Relaxed structures: RuAsSe

In RuAsSe, every Se atom was replaced by S or Te. Each began in the structure of RuAsSe, and the atoms and the lattice relaxed within its symmetry.

RuAsS (P21), relaxed in PBEsol (VASP):
{"group": "P2_1", "cell": {"a": 5.891, "b": 5.878, "c": 5.979, "beta": 112.53}, "sites": [["As", "2a", 0.1586, 0.636, 0.0692], ["As", "2a", 0.3473, 0.1307, 0.3781], ["Ru", "2a", 0.2165, 0.5041, 0.4656], ["Ru", "2a", 0.2343, 0.0029, 0.9493], ["S", "2a", 0.1611, 0.8754, 0.5647], ["S", "2a", 0.3457, 0.3818, 0.8784]]}

RuAsTe (P21), relaxed in PBEsol (VASP):
{"group": "P2_1", "cell": {"a": 6.32, "b": 6.29, "c": 6.419, "beta": 113.66}, "sites": [["As", "2a", 0.1498, 0.6469, 0.0756], ["As", "2a", 0.3545, 0.1406, 0.3672], ["Ru", "2a", 0.2186, 0.9986, 0.9649], ["Ru", "2a", 0.2315, 0.4978, 0.4482], ["Te", "2a", 0.1612, 0.8717, 0.5671], ["Te", "2a", 0.3478, 0.3753, 0.8768]]}

RuAsS (P21), held on the lattice of RuAsSe, relaxed in r2SCAN (VASP):
{"group": "P2_1", "cell": {"a": 6.121, "b": 6.09, "c": 6.201, "beta": 112.98}, "sites": [["As", "2a", 0.157, 0.636, 0.0739], ["As", "2a", 0.3466, 0.1285, 0.382], ["Ru", "2a", 0.2171, 0.5034, 0.4643], ["Ru", "2a", 0.2281, 0.998, 0.9541], ["S", "2a", 0.1579, 0.8782, 0.5699], ["S", "2a", 0.3456, 0.3867, 0.8821]]}

RuAsS (P21), held on the lattice of RuAsSe, relaxed in PBEsol (VASP):
{"group": "P2_1", "cell": {"a": 6.076, "b": 6.051, "c": 6.167, "beta": 113.25}, "sites": [["As", "2a", 0.1561, 0.6377, 0.0736], ["As", "2a", 0.3479, 0.1303, 0.3796], ["Ru", "2a", 0.216, 0.504, 0.4657], ["Ru", "2a", 0.2312, 0, 0.9514], ["S", "2a", 0.1584, 0.8755, 0.5689], ["S", "2a", 0.3466, 0.3833, 0.8795]]}
